Relaxed structures: Zr2IrCo

One point defect at a time was put into Zr2IrCo: Zr vacancy; Co-on-Zr antisite; Ir vacancy. The perfect cell has 32 atoms. Its lattice was held, and the atoms relaxed.

A neutral Zr vacancy in Zr2IrCo (R-3m), 32-atom cell, spin-polarized, relaxed in r2SCAN:
{"group": "R3m", "cell": {"a": 9.215, "c": 22.599}, "sites": [["Co", "3a", 0, 0, 0.5038], ["Co", "3a", 0, 0, 0.9933], ["Co", "9b", 0.0141, 0.5071, 0.5023], ["Co", "9b", 0.1712, 0.3424, 0.3321], ["Ir", "3a", 0, 0, 0.2552], ["Ir", "3a", 0, 0, 0.7491], ["Ir", "9b", 0.0021, 0.5011, 0.2503], ["Ir", "9b", 0.1744, 0.3488, 0.0815], ["Zr", "3a", 0, 0, 0.3749], ["Zr", "3a", 0, 0, 0.6251], ["Zr", "3a", 0, 0, 0.8748], ["Zr", "9b", 0.0004, 0.5002, 0.1247], ["Zr", "9b", 0.0148, 0.5074, 0.8712], ["Zr", "9b", 0.1668, 0.3335, 0.9582], ["Zr", "9b", 0.1749, 0.3498, 0.7125]]}

A neutral Zr vacancy in Zr2IrCo (R-3m), 32-atom cell, spin-polarized, relaxed in PBEsol:
{"group": "R3m", "cell": {"a": 9.096, "c": 22.318}, "sites": [["Co", "3a", 0, 0, 0.006], ["Co", "3a", 0, 0, 0.4889], ["Co", "9b", 0.0277, 0.5139, 0.0041], ["Co", "9b", 0.1738, 0.3476, 0.8312], ["Ir", "3a", 0, 0, 0.2482], ["Ir", "3a", 0, 0, 0.7559], ["Ir", "9b", 0.0048, 0.5024, 0.7506], ["Ir", "9b", 0.1751, 0.3503, 0.5813], ["Zr", "3a", 0, 0, 0.1252], ["Zr", "3a", 0, 0, 0.3748], ["Zr", "3a", 0, 0, 0.8747], ["Zr", "9b", 0.0008, 0.5004, 0.1248], ["Zr", "9b", 0.0177, 0.5088, 0.3705], ["Zr", "9b", 0.1668, 0.3336, 0.9583], ["Zr", "9b", 0.1761, 0.3522, 0.2131]]}

A neutral Co-on-Zr antisite in Zr2IrCo (R-3m), 32-atom cell, spin-polarized, relaxed in PBEsol:
{"group": "R3m", "cell": {"a": 9.096, "c": 22.318}, "sites": [["Co", "3a", 0, 0, 0.0036], ["Co", "3a", 0, 0, 0.489], ["Co", "3a", 0, 0, 0.6145], ["Co", "9b", 0.1683, 0.3366, 0.335], ["Co", "9b", 0.1722, 0.3444, 0.8322], ["Ir", "3a", 0, 0, 0.2495], ["Ir", "3a", 0, 0, 0.7516], ["Ir", "9b", 0.0007, 0.5004, 0.7501], ["Ir", "9b", 0.1738, 0.3477, 0.5856], ["Zr", "3a", 0, 0, 0.1267], ["Zr", "3a", 0, 0, 0.3731], ["Zr", "3a", 0, 0, 0.8743], ["Zr", "9b", 0.0009, 0.5004, 0.1257], ["Zr", "9b", 0.0122, 0.5061, 0.3732], ["Zr", "9b", 0.1672, 0.3343, 0.9579], ["Zr", "9b", 0.1794, 0.3587, 0.2129]]}

A neutral Ir vacancy in Zr2IrCo (R-3m), 32-atom cell, spin-polarized, relaxed in r2SCAN:
{"group": "R-3m", "cell": {"a": 9.215, "c": 22.599}, "sites": [["Co", "6c", 0, 0, 0.2502], ["Co", "18h", 0.0021, 0.5011, 0.7493], ["Ir", "3a", 0, 0, 0], ["Ir", "9d", 0, 0.5, 0.5], ["Ir", "9e", 0, 0.5, 0], ["Zr", "6c", 0, 0, 0.1263], ["Zr", "6c", 0, 0, 0.3781], ["Zr", "18h", 0.0026, 0.5013, 0.3753], ["Zr", "18h", 0.0089, 0.5045, 0.1263]]}

A neutral Ir vacancy in Zr2IrCo (R-3m), 32-atom cell, spin-polarized, relaxed in PBEsol:
{"group": "R-3m", "cell": {"a": 9.096, "c": 22.318}, "sites": [["Co", "6c", 0, 0, 0.2497], ["Co", "18h", 0.0039, 0.502, 0.249], ["Ir", "3b", 0, 0, 0.5], ["Ir", "9d", 0, 0.5, 0.5], ["Ir", "9e", 0, 0.5, 0], ["Zr", "6c", 0, 0, 0.1218], ["Zr", "6c", 0, 0, 0.3736], ["Zr", "18h", 0.0031, 0.5016, 0.8754], ["Zr", "18h", 0.0091, 0.5046, 0.6262]]}
